Relaxed structures: RbCu2VS4

In RbCu2VS4, a fraction x of the Rb atoms was replaced by Cs. Every composition used one cell of 16 atoms with 2 of these sites, and the atoms and the lattice relaxed.

RbCu2VS4 (Ama2), relaxed in optPBE-vdW (VASP):
{"group": "Ama2", "cell": {"a": 7.45, "b": 18.384, "c": 5.452}, "sites": [["Cu", "4a", 0, 0, 0.2679], ["Cu", "4b", 0.25, 0.3938, 0.2475], ["Rb", "4b", 0.25, 0.1824, 0.001], ["S", "4b", 0.25, 0.2962, 0.5144], ["S", "4b", 0.25, 0.4923, 0.5142], ["S", "8c", 0.0078, 0.3915, 0.9814], ["V", "4b", 0.25, 0.3919, 0.7481]]}

RbCu2VS4 (Ama2), relaxed in r2SCAN+rVV10+SOC (our DFT code):
{"group": "Ama2", "cell": {"a": 7.299, "b": 18.087, "c": 5.366}, "sites": [["Cu", "4a", 0, 0, 0.2668], ["Cu", "4b", 0.25, 0.3942, 0.2479], ["Rb", "4b", 0.25, 0.1824, 0.0007], ["S", "4b", 0.25, 0.2958, 0.5105], ["S", "4b", 0.25, 0.4925, 0.5133], ["S", "8c", 0.006, 0.3924, 0.9842], ["V", "4b", 0.25, 0.3916, 0.7483]]}

RbCu2VS4 (Ama2), relaxed in LC-ωPBE (our DFT code):
{"group": "Ama2", "cell": {"a": 7.425, "b": 18.435, "c": 5.373}, "sites": [["Cu", "4a", 0, 0, 0.2634], ["Cu", "4b", 0.25, 0.3966, 0.2477], ["Rb", "4b", 0.25, 0.1824, 0.0052], ["S", "4b", 0.25, 0.3019, 0.5199], ["S", "4b", 0.25, 0.4919, 0.5179], ["S", "8c", 0.0142, 0.3938, 0.9769], ["V", "4b", 0.25, 0.3949, 0.7481]]}

CsRbCu4V2S8 (Pm), relaxed in PBEsol (our DFT code):
{"group": "Pm", "cell": {"a": 5.343, "b": 7.353, "c": 9.583, "beta": 105.81}, "sites": [["Cs", "1b", 0.1842, 0.5, 0.3667], ["Cu", "1a", 0.352, 0, 0.2058], ["Cu", "1b", 0.1517, 0.5, 0.7948], ["Cu", "2c", 0.7374, 0.2497, 0.9995], ["Rb", "1a", 0.8118, 0, 0.6352], ["S", "1a", 0.1833, 0, 0.3984], ["S", "1a", 0.9934, 0, 0.0123], ["S", "1b", 0.7958, 0.5, 0.6029], ["S", "1b", 0.9804, 0.5, 0.9874], ["S", "2c", 0.4127, 0.2579, 0.7909], ["S", "2c", 0.6166, 0.2414, 0.2079], ["V", "1a", 0.8537, 0, 0.2097], ["V", "1b", 0.6485, 0.5, 0.7902]]}

CsRbCu4V2S8 (Pm), relaxed in r2SCAN (our DFT code):
{"group": "Pm", "cell": {"a": 5.405, "b": 7.462, "c": 9.735, "beta": 105.69}, "sites": [["Cs", "1b", 0.1865, 0.5, 0.3676], ["Cu", "1a", 0.3502, 0, 0.2036], ["Cu", "1b", 0.153, 0.5, 0.7971], ["Cu", "2c", 0.7364, 0.2496, 0.9993], ["Rb", "1a", 0.8147, 0, 0.6357], ["S", "1a", 0.1795, 0, 0.3939], ["S", "1a", 0.9902, 0, 0.0133], ["S", "1b", 0.7981, 0.5, 0.6075], ["S", "1b", 0.9759, 0.5, 0.9862], ["S", "2c", 0.4155, 0.2611, 0.792], ["S", "2c", 0.6172, 0.238, 0.2063], ["V", "1a", 0.8525, 0, 0.2084], ["V", "1b", 0.6493, 0.5, 0.7914]]}

CsRbCu4V2S8 (Pm), relaxed in optPBE-vdW (VASP):
{"group": "Pm", "cell": {"a": 5.468, "b": 7.508, "c": 9.724, "beta": 105.89}, "sites": [["Cs", "1b", 0.1865, 0.5, 0.3673], ["Cu", "1a", 0.3534, 0, 0.2084], ["Cu", "1b", 0.1514, 0.5, 0.7928], ["Cu", "2c", 0.7331, 0.2493, 0.9992], ["Rb", "1a", 0.8144, 0, 0.635], ["S", "1a", 0.1797, 0, 0.4005], ["S", "1a", 0.9921, 0, 0.0142], ["S", "1b", 0.7922, 0.5, 0.6015], ["S", "1b", 0.9764, 0.5, 0.9854], ["S", "2c", 0.4144, 0.2594, 0.7864], ["S", "2c", 0.622, 0.2396, 0.2119], ["V", "1a", 0.8548, 0, 0.2117], ["V", "1b", 0.648, 0.5, 0.7883]]}

CsRbCu4V2S8 (Pm), relaxed in r2SCAN+rVV10+SOC (our DFT code):
{"group": "Pm", "cell": {"a": 5.381, "b": 7.357, "c": 9.566, "beta": 105.95}, "sites": [["Cs", "1b", 0.1868, 0.5, 0.3674], ["Cu", "1a", 0.3527, 0, 0.2075], ["Cu", "1b", 0.1513, 0.5, 0.7936], ["Cu", "2c", 0.7343, 0.2494, 0.9993], ["Rb", "1a", 0.8149, 0, 0.6351], ["S", "1a", 0.1846, 0, 0.4014], ["S", "1a", 0.9926, 0, 0.0137], ["S", "1b", 0.7952, 0.5, 0.6006], ["S", "1b", 0.9777, 0.5, 0.9859], ["S", "2c", 0.4122, 0.2576, 0.7881], ["S", "2c", 0.6185, 0.2414, 0.2102], ["V", "1a", 0.8551, 0, 0.2124], ["V", "1b", 0.6472, 0.5, 0.7875]]}

CsRbCu4V2S8 (Pm), relaxed in LC-ωPBE (our DFT code):
{"group": "Pm", "cell": {"a": 5.386, "b": 7.474, "c": 9.726, "beta": 105.5}, "sites": [["Cs", "1b", 0.1832, 0.5, 0.3669], ["Cu", "1a", 0.3493, 0, 0.2027], ["Cu", "1b", 0.1546, 0.5, 0.7978], ["Cu", "2c", 0.7373, 0.2498, 0.9994], ["Rb", "1a", 0.812, 0, 0.6366], ["S", "1a", 0.1669, 0, 0.3892], ["S", "1a", 0.9883, 0, 0.0151], ["S", "1b", 0.7934, 0.5, 0.6116], ["S", "1b", 0.9728, 0.5, 0.9844], ["S", "2c", 0.4221, 0.2656, 0.7907], ["S", "2c", 0.6232, 0.2338, 0.2079], ["V", "1a", 0.8505, 0, 0.2058], ["V", "1b", 0.6519, 0.5, 0.7938]]}

CsCu2VS4 (Ama2), relaxed in PBEsol (our DFT code):
{"group": "Ama2", "cell": {"a": 7.397, "b": 18.729, "c": 5.349}, "sites": [["Cs", "4b", 0.25, 0.1833, 0.0011], ["Cu", "4a", 0, 0, 0.2614], ["Cu", "4b", 0.25, 0.3993, 0.2487], ["S", "4b", 0.25, 0.3047, 0.5107], ["S", "4b", 0.25, 0.4943, 0.5141], ["S", "8c", 0.0098, 0.3976, 0.9852], ["V", "4b", 0.25, 0.3971, 0.7493]]}

CsCu2VS4 (Ama2), relaxed in r2SCAN (our DFT code):
{"group": "Ama2", "cell": {"a": 7.515, "b": 19.048, "c": 5.415}, "sites": [["Cs", "4b", 0.25, 0.1838, 0.9991], ["Cu", "4a", 0, 0, 0.2621], ["Cu", "4b", 0.25, 0.4005, 0.2489], ["S", "4b", 0.25, 0.3071, 0.5114], ["S", "4b", 0.25, 0.4937, 0.518], ["S", "8c", 0.0134, 0.3983, 0.9834], ["V", "4b", 0.25, 0.3978, 0.7495]]}

CsCu2VS4 (Ama2), relaxed in optPBE-vdW (VASP):
{"group": "Ama2", "cell": {"a": 7.562, "b": 19.003, "c": 5.479}, "sites": [["Cs", "4b", 0.25, 0.184, 0.999], ["Cu", "4a", 0, 0, 0.2653], ["Cu", "4b", 0.25, 0.3984, 0.2482], ["S", "4b", 0.25, 0.3041, 0.5141], ["S", "4b", 0.25, 0.4934, 0.517], ["S", "8c", 0.0118, 0.3956, 0.9816], ["V", "4b", 0.25, 0.3962, 0.749]]}
